Relaxed structures: Li3Zr2Ir3B

In Li3Zr2Ir3B, every Zr atom was replaced by Ti, Nb or Hf. Each began in the structure of Li3Zr2Ir3B, and the atoms and the lattice relaxed within its symmetry.

Li3Ti2Ir3B (R3m), held on the lattice of Li3Zr2Ir3B, spin-polarized, relaxed in PBEsol (VASP):
{"group": "R3m", "cell": {"a": 5.685, "c": 13.27}, "sites": [["B", "3a", 0, 0, 0.0092], ["Ir", "9b", 0.0161, 0.508, 0.2516], ["Li", "9b", 0.1883, 0.3766, 0.0787], ["Ti", "3a", 0, 0, 0.2222], ["Ti", "3a", 0, 0, 0.7777]]}
